Computed properties of AgInSSe (R3m)

This crystal was built from CuInSSe (R3m; itself made from MnS by substitution) by replacing Cu by Ag.

GPAW relaxed the cell in PBEsol, with GPAW's PBE PAW data sets, plane waves to 550 eV, Gaussian smearing of 0.1 eV. A copy was also relaxed with the machine-learned potential PET-OMat-S.

Computing times, on virtual CPUs of a shared server
Method | k-points | One run
PBEsol (GPAW) | 13×13×13 | 2.9 min on 6 CPUs
PET-OMat-S | n/a | under 1 s on 1 CPU
One run is the wall time to compute the 4-atom cell from scratch, at fixed geometry with those k-points, plus any analysis of its bands, orbitals and charges, which differs between methods.

The density of states is a broadened average over interpolated bands, and can be 20% or more from the value at the Fermi level itself. The formation energy's elemental references include the S8 molecule. The Fermi velocity is from interpolated bands, which at times puts it 10 to 20% too low.

Formation energy (eV/atom): PBEsol gives −0.351, PET-OMat-S gives −0.339
Volume per atom (Å³): PBEsol gives 20.35, PET-OMat-S gives 21.65
Density of states at E_F (states/eV per atom): PBEsol gives 0.26
Mean Fermi velocity (10⁵ m/s): PBEsol gives 4.1

It has no band gap in PBEsol, and the states at the Fermi level are mainly Ag d, Se p and S p.

At 0 K, PET-OMat-S finds almost no stiffness against one strain.

data_AgInSSe
_symmetry_space_group_name_H-M 'R3m'
_symmetry_Int_Tables_number 160
_cell_length_a 3.848
_cell_length_b 3.848
_cell_length_c 19.05
_cell_angle_alpha 90
_cell_angle_beta 90
_cell_angle_gamma 120
loop_
_atom_site_label
_atom_site_fract_x
_atom_site_fract_y
_atom_site_fract_z
S1 0 0 0.2516
Ag1 0 0 0.5031
Se1 0 0 0.7489
In1 0 0 0.9965